Relaxed structures: C

The amount of Li in C was varied, by putting it in place of one C atom (site 1 of 2) in cells of 48, 28 and 16 atoms. In each cell the atoms and the lattice relaxed.

Li substituting for C (site 1 of 2) in C (P63/mmc), 2.08% Li, spin-polarized, relaxed in r2SCAN+rVV10 (VASP) (doubtful: the cell's symmetry or starting geometry may have kept it from a lower structure):
{"group": "R32", "cell": {"a": 8.603, "c": 19.921}, "sites": [["C", "3b", 0, 0, 0.5], ["C", "6c", 0, 0, 0.1662], ["C", "6c", 0, 0, 0.3333], ["C", "9d", 0, 0.1974, 0], ["C", "9d", 0, 0.5029, 0], ["C", "9d", 0, 0.6664, 0], ["C", "9e", 0, 0.3333, 0.5], ["C", "9e", 0, 0.5, 0.5], ["C", "9e", 0, 0.8333, 0.5], ["C", "18f", 0, 0.8333, 0.1664], ["C", "18f", 0, 0.5, 0.1667], ["C", "18f", 0.0047, 0.1654, 0.3333], ["C", "18f", 0.0084, 0.5025, 0.3333], ["Li", "3a", 0, 0, 0]]}

Li substituting for C (site 1 of 2) in C (P63/mmc), 2.08% Li, spin-polarized, relaxed in rev-vdW-DF2 (VASP) (doubtful: the cell's symmetry or starting geometry may have kept it from a lower structure):
{"group": "R32", "cell": {"a": 8.631, "c": 19.826}, "sites": [["C", "3b", 0, 0, 0.5], ["C", "6c", 0, 0, 0.1661], ["C", "6c", 0, 0, 0.3333], ["C", "9d", 0, 0.1975, 0], ["C", "9d", 0, 0.5029, 0], ["C", "9d", 0, 0.6664, 0], ["C", "9e", 0, 0.3334, 0.5], ["C", "9e", 0, 0.5001, 0.5], ["C", "9e", 0, 0.8333, 0.5], ["C", "18f", 0, 0.8333, 0.8336], ["C", "18f", 0, 0.5, 0.1668], ["C", "18f", 0.0048, 0.1654, 0.3333], ["C", "18f", 0.0085, 0.5025, 0.3333], ["Li", "3a", 0, 0, 0]]}

Li substituting for C (site 1 of 2) in C (P63/mmc), 3.57% Li, spin-polarized, relaxed in r2SCAN+rVV10 (VASP) (doubtful: the cell's symmetry or starting geometry may have kept it from a lower structure):
{"group": "P-6", "cell": {"a": 6.619, "c": 6.681}, "sites": [["C", "1a", 0, 0, 0], ["C", "1d", "1/3", "2/3", 0.5], ["C", "1e", "2/3", "1/3", 0], ["C", "3j", 0.0953, 0.6191, 0], ["C", "3j", 0.1428, 0.4287, 0], ["C", "3j", 0.2383, 0.0477, 0], ["C", "3j", 0.4286, 0.2857, 0], ["C", "3k", 0.057, 0.7757, 0.5], ["C", "3k", 0.1431, 0.434, 0.5], ["C", "3k", 0.4377, 0.2977, 0.5], ["C", "3k", 0.4718, 0.0993, 0.5], ["Li", "1b", 0, 0, 0.5]]}

Li substituting for C (site 1 of 2) in C (P63/mmc), 3.57% Li, spin-polarized, relaxed in rev-vdW-DF2 (VASP) (doubtful: the cell's symmetry or starting geometry may have kept it from a lower structure):
{"group": "P-6", "cell": {"a": 6.641, "c": 6.646}, "sites": [["C", "1a", 0, 0, 0], ["C", "1d", "1/3", "2/3", 0.5], ["C", "1e", "2/3", "1/3", 0], ["C", "3j", 0.0953, 0.6191, 0], ["C", "3j", 0.1428, 0.4287, 0], ["C", "3j", 0.2383, 0.0477, 0], ["C", "3j", 0.4285, 0.2856, 0], ["C", "3k", 0.0571, 0.7756, 0.5], ["C", "3k", 0.1431, 0.434, 0.5], ["C", "3k", 0.438, 0.2978, 0.5], ["C", "3k", 0.4718, 0.0993, 0.5], ["Li", "1b", 0, 0, 0.5]]}
